Relaxed structures: TiVC2

Films of TiVC2 with (11-20) faces were cut to different thicknesses. Each has the bulk's composition, and bare surfaces. Indices refer to the conventional cell of the ordered crystal (P63/mmc). The in-plane lattice was held at the bulk's, and all atoms relaxed.

TiVC2 (P63/mmc), relaxed in r2SCAN:
{"group": "P6_3/mmc", "cell": {"a": 2.994, "c": 9.764}, "sites": [["C", "4f", "1/3", "2/3", 0.6294], ["Ti", "2a", 0, 0, 0], ["V", "2c", "1/3", "2/3", 0.25]]}

TiVC2 (P63/mmc), relaxed in PBEsol:
{"group": "P6_3/mmc", "cell": {"a": 2.98, "c": 9.646}, "sites": [["C", "4f", "1/3", "2/3", 0.63], ["Ti", "2a", 0, 0, 0], ["V", "2c", "1/3", "2/3", 0.25]]}

The (11-20) surface of TiVC2 (P63/mmc), 4.5 Å film, relaxed in r2SCAN:
24
Lattice="9.764 0 0 0 5.186 0 0 0 15.9797" pbc="T T F"
C 1.659 1.081 6.344
C 3.223 1.081 6.344
C 6.541 4.105 6.344
C 8.105 4.105 6.344
Ti 0 2.593 6.546
Ti 4.882 2.593 6.546
V 7.323 0.676 6.79
V 2.441 4.51 6.79
Ti 0 0 7.99
Ti 4.882 0 7.99
C 6.006 1.714 7.99
C 8.64 1.714 7.99
V 2.441 1.972 7.99
V 7.323 3.214 7.99
C 1.124 3.472 7.99
C 3.758 3.472 7.99
V 7.323 0.676 9.19
V 2.441 4.51 9.19
Ti 0 2.593 9.434
Ti 4.882 2.593 9.434
C 1.659 1.081 9.636
C 3.223 1.081 9.636
C 6.541 4.105 9.636
C 8.105 4.105 9.636

The (11-20) surface of TiVC2 (P63/mmc), 4.5 Å film, relaxed in PBEsol:
24
Lattice="9.6464 0 0 0 5.1609 0 0 0 15.9797" pbc="T T F"
C 1.636 1.055 6.353
C 3.187 1.055 6.353
C 6.459 4.106 6.353
C 8.011 4.106 6.353
Ti 0 2.58 6.552
Ti 4.823 2.58 6.552
V 7.235 0.707 6.768
V 2.412 4.454 6.768
Ti 0 0 7.99
Ti 4.823 0 7.99
C 5.942 1.71 7.99
C 8.528 1.71 7.99
V 2.412 1.942 7.99
V 7.235 3.219 7.99
C 1.119 3.451 7.99
C 3.705 3.451 7.99
V 7.235 0.707 9.211
V 2.412 4.454 9.211
Ti 0 2.58 9.428
Ti 4.823 2.58 9.428
C 1.636 1.055 9.627
C 3.187 1.055 9.627
C 6.459 4.106 9.627
C 8.011 4.106 9.627

The (11-20) surface of TiVC2 (P63/mmc), 6.0 Å film, relaxed in r2SCAN:
32
Lattice="9.764 0 0 0 5.186 0 0 0 17.4695" pbc="T T F"
C 1.668 1.06 6.425
C 3.214 1.06 6.425
C 6.55 4.126 6.425
C 8.096 4.126 6.425
Ti 0 2.593 6.595
Ti 4.882 2.593 6.595
V 7.323 0.726 6.661
V 2.441 4.46 6.661
C 6.05 1.702 7.926
C 8.596 1.702 7.926
C 1.168 3.484 7.926
C 3.714 3.484 7.926
Ti 0 0 7.955
Ti 4.882 0 7.955
V 2.441 1.875 8.132
V 7.323 3.311 8.132
V 7.323 0.718 9.337
V 2.441 4.468 9.337
C 1.168 0.891 9.544
C 3.714 0.891 9.544
Ti 0 2.593 9.515
Ti 4.882 2.593 9.515
C 6.05 4.295 9.544
C 8.596 4.295 9.544
V 2.441 1.867 10.809
V 7.323 3.319 10.809
Ti 0 0 10.875
Ti 4.882 0 10.875
C 6.55 1.533 11.044
C 8.096 1.533 11.044
C 1.668 3.653 11.044
C 3.214 3.653 11.044

The (11-20) surface of TiVC2 (P63/mmc), 6.0 Å film, relaxed in PBEsol:
32
Lattice="9.6464 0 0 0 5.1609 0 0 0 17.4695" pbc="T T F"
C 1.643 1.03 6.446
C 3.18 1.03 6.446
C 6.466 4.131 6.446
C 8.003 4.131 6.446
V 7.235 0.764 6.645
Ti 0 2.58 6.61
Ti 4.823 2.58 6.61
V 2.412 4.397 6.645
Ti 0 0 7.937
Ti 4.823 0 7.937
C 5.99 1.699 7.946
C 8.479 1.699 7.946
C 1.167 3.462 7.946
C 3.656 3.462 7.946
V 2.412 1.851 8.139
V 7.235 3.31 8.139
V 7.235 0.73 9.33
V 2.412 4.431 9.33
C 1.167 0.881 9.523
C 3.656 0.881 9.523
Ti 0 2.58 9.532
Ti 4.823 2.58 9.532
C 5.99 4.279 9.523
C 8.479 4.279 9.523
V 2.412 1.816 10.825
V 7.235 3.345 10.825
Ti 0 0 10.859
Ti 4.823 0 10.859
C 6.466 1.551 11.024
C 8.003 1.551 11.024
C 1.643 3.61 11.024
C 3.18 3.61 11.024

The (11-20) surface of TiVC2 (P63/mmc), 7.4 Å film, spin-polarized, relaxed in r2SCAN:
40
Lattice="9.764 0 0 0 5.186 0 0 0 18.9594" pbc="T T F"
C 1.679 1.039 6.418
C 3.203 1.039 6.418
C 6.561 4.147 6.418
C 8.085 4.147 6.418
V 7.323 0.792 6.624
Ti 0 2.593 6.556
Ti 4.882 2.593 6.556
V 2.441 4.394 6.624
C 6.07 1.699 7.919
C 8.576 1.699 7.919
C 1.188 3.487 7.919
C 3.694 3.487 7.919
Ti 0 0 7.988
Ti 4.882 0 7.988
V 2.441 1.845 8.1
V 7.323 3.341 8.1
V 7.323 0.825 9.48
C 1.201 0.865 9.48
C 3.681 0.865 9.48
Ti 0 2.593 9.48
Ti 4.882 2.593 9.48
C 6.083 4.321 9.48
C 8.563 4.321 9.48
V 2.441 4.361 9.48
V 2.441 1.845 10.859
V 7.323 3.341 10.859
Ti 0 0 10.971
Ti 4.882 0 10.971
C 6.07 1.699 11.04
C 8.576 1.699 11.04
C 1.188 3.487 11.04
C 3.694 3.487 11.04
V 7.323 0.792 12.336
V 2.441 4.394 12.336
Ti 0 2.593 12.404
Ti 4.882 2.593 12.404
C 1.679 1.039 12.542
C 3.203 1.039 12.542
C 6.561 4.147 12.542
C 8.085 4.147 12.542

The (11-20) surface of TiVC2 (P63/mmc), 7.4 Å film, spin-polarized, relaxed in PBEsol:
40
Lattice="9.6464 0 0 0 5.1609 0 0 0 18.9594" pbc="T T F"
C 1.644 1.014 6.444
C 3.179 1.014 6.444
C 6.468 4.146 6.444
C 8.002 4.146 6.444
V 7.235 0.794 6.637
Ti 0 2.58 6.587
Ti 4.823 2.58 6.587
V 2.412 4.367 6.637
C 6.012 1.694 7.942
C 8.458 1.694 7.942
C 1.188 3.467 7.942
C 3.635 3.467 7.942
Ti 0 0 7.979
Ti 4.823 0 7.979
V 2.412 1.826 8.117
V 7.235 3.335 8.117
V 7.235 0.828 9.48
C 1.187 0.857 9.48
C 3.636 0.857 9.48
Ti 0 2.58 9.48
Ti 4.823 2.58 9.48
V 2.412 4.333 9.48
C 6.01 4.304 9.48
C 8.459 4.304 9.48
V 2.412 1.826 10.842
V 7.235 3.335 10.842
Ti 0 0 10.981
Ti 4.823 0 10.981
C 6.012 1.694 11.018
C 8.458 1.694 11.018
C 1.188 3.467 11.018
C 3.635 3.467 11.018
V 7.235 0.794 12.323
V 2.412 4.367 12.323
Ti 0 2.58 12.372
Ti 4.823 2.58 12.372
C 1.644 1.014 12.515
C 3.179 1.014 12.515
C 6.468 4.146 12.515
C 8.002 4.146 12.515
